Cubic NbOs2 from first principles

NbOs2 was derived from NbRu2 (Fd-3m; itself made from TaCo2 by substitution) by replacing Ru by Os.

How was it computed?
The geometry is from PBEsol (VASP, 500 eV cutoff) under symmetry constraints. Values from the machine-learned potential PET-OMat-S follow a separate relaxation.

Computing times, on virtual CPUs of a shared server
Method | k-points | One run
PBEsol (VASP) | 9×9×9 | not given
SCAN (GPAW) | 9×9×9 | 4 min on 4 CPUs
PET-OMat-S | n/a | under 1 s on 1 CPU
One run is the wall time to compute the 6-atom cell from scratch, at fixed geometry with those k-points, plus any analysis of its bands, orbitals and charges, which differs between methods.

A machine-learned potential finds that this structure, once disturbed, distorts and gains at least 24 meV per atom. The density of states is a broadened average over interpolated bands, and can be 20% or more from the value at the Fermi level itself.

Where are the atoms?
The crystal is cubic (Fd-3m). Its primitive cell in extended XYZ format, in Å:
6
Lattice="0 3.6108 3.6108 3.6108 0 3.6108 3.6108 3.6108 0" pbc="T T T"
Nb 5.416 5.416 5.416
Nb 3.611 3.611 3.611
Os 2.708 0.903 2.708
Os 2.708 2.708 0.903
Os 0.903 2.708 2.708
Os 0.903 0.903 0.903

What is known of its stability?
At 0 K, PBEsol finds it unstable, with imaginary vibration at the zone centre (down to 81i cm⁻¹).

What does the calculation predict?
Volume per atom (Å³): PBEsol gives 15.69, PET-OMat-S gives 16.26
Bulk modulus (GPa): PET-OMat-S gives 301
Density of states at E_F (states/eV per atom): PBEsol gives 1.00
Highest phonon at Γ (cm⁻¹): PBEsol gives 264, PET-OMat-S gives 240

It has no band gap in PBEsol, and the states at the Fermi level are mainly Os d and Nb d.